Relaxed structures: Ta4Ir

In Ta4Ir, one Ir atom in 5 was replaced by Co or Cu. All runs used one cell of 25 atoms, in which the atoms and the lattice relaxed.

Co substituting for Ir in Ta4Ir (I4/m), 1 in 5, relaxed in r2SCAN (VASP):
{"group": "I4/m", "cell": {"a": 7.174, "c": 16.556}, "sites": [["Co", "2a", 0, 0, 0], ["Ir", "4e", 0, 0, 0.2007], ["Ir", "4e", 0, 0, 0.3996], ["Ta", "8h", 0.0988, 0.7013, 0.5], ["Ta", "16i", 0.0977, 0.7054, 0.0994], ["Ta", "16i", 0.0989, 0.7012, 0.3003]]}

Co substituting for Ir in Ta4Ir (I4/m), 1 in 5, relaxed in PBEsol (GPAW):
{"group": "I4/m", "cell": {"a": 7.127, "c": 16.479}, "sites": [["Co", "2a", 0, 0, 0], ["Ir", "4e", 0, 0, 0.2006], ["Ir", "4e", 0, 0, 0.3994], ["Ta", "8h", 0.0988, 0.7013, 0.5], ["Ta", "16i", 0.0981, 0.7052, 0.0993], ["Ta", "16i", 0.0992, 0.7011, 0.3004]]}

Cu substituting for Ir in Ta4Ir (I4/m), 1 in 5, relaxed in r2SCAN (VASP):
{"group": "I4/m", "cell": {"a": 7.197, "c": 16.549}, "sites": [["Cu", "2a", 0, 0, 0], ["Ir", "4e", 0, 0, 0.2012], ["Ir", "4e", 0, 0, 0.3979], ["Ta", "8h", 0.0977, 0.7018, 0.5], ["Ta", "16i", 0.0967, 0.7044, 0.1002], ["Ta", "16i", 0.0993, 0.701, 0.3001]]}

Cu substituting for Ir in Ta4Ir (I4/m), 1 in 5, relaxed in PBEsol (GPAW):
{"group": "I4/m", "cell": {"a": 7.144, "c": 16.488}, "sites": [["Cu", "2a", 0, 0, 0], ["Ir", "4e", 0, 0, 0.2012], ["Ir", "4e", 0, 0, 0.398], ["Ta", "8h", 0.098, 0.7018, 0.5], ["Ta", "16i", 0.097, 0.7039, 0.1002], ["Ta", "16i", 0.0998, 0.701, 0.3001]]}
